Tetragonal Rb2AgBiBr6 from first principles

This crystal was built from Cs2AgBiBr6 (Fm-3m) by rearranging the Ag and Bi atoms into a pattern of space group P4/mmm, then replacing Cs by Rb.

Method
VASP relaxed the cell in PBEsol, with PBE PAW potentials (Br, Rb_sv, Ag, Bi_d), a 450 eV cutoff, Gaussian smearing of 0.1 eV. A copy was also relaxed with the machine-learned potential PET-OMAD-S.

Computing times, on virtual CPUs of a shared server
Method | k-points | One run
PBEsol (VASP) | 6×6×3 | 4.8 min on 1 CPU
r2SCAN (VASP) | 6×6×3 | 3.1 min on 6 CPUs
PET-OMAD-S | n/a | under 1 s on 1 CPU
One run is the wall time to compute the 10-atom cell from scratch, at fixed geometry with those k-points, plus any analysis of its bands, orbitals and charges, which differs between methods.

A machine-learned potential finds that this structure, once disturbed, distorts and gains at least 30 meV per atom. The density of states is a broadened average over interpolated bands, and can be 20% or more from the value at the Fermi level itself. The orbitals' densities at the program's own Fermi level add up to more than the PBEsol density of states. Two such values in three are over 10% too low, and some by half. The formation energy's elemental references include the Br2 molecule.

Structure
The crystal is tetragonal (P4/mmm). Its primitive cell in fractional coordinates:
a, b, c = 5.595, 5.595, 11.38 Å; α, β, γ = 90°, 90°, 90°
Br 0.508 0 0.5
Br 0.508 0 0
Br 0.008 0.5 0.5
Br 0.008 0.5 0
Br 0.008 0 0.2483
Br 0.008 0 0.7517
Ag 0.008 0 0.5
Bi 0.008 0 0
Rb 0.508 0.5 0.6886
Rb 0.508 0.5 0.3114

Properties
Property | Method and value
Formation energy (eV/atom) | PBEsol gives −1.158, PET-OMAD-S gives −1.146
Volume per atom (Å³) | PBEsol gives 35.62, PET-OMAD-S gives 35.94
Bulk modulus (GPa) | PET-OMAD-S gives 22
Density of states within 0.4 eV of E_F (states/eV per atom) | PBEsol gives 0.10

It has no band gap in PBEsol, and the states at the Fermi level are mainly Bi p, Br p and Ag d.

Stability
At 0 K, PET-OMAD-S finds a vibration that is very soft or unstable.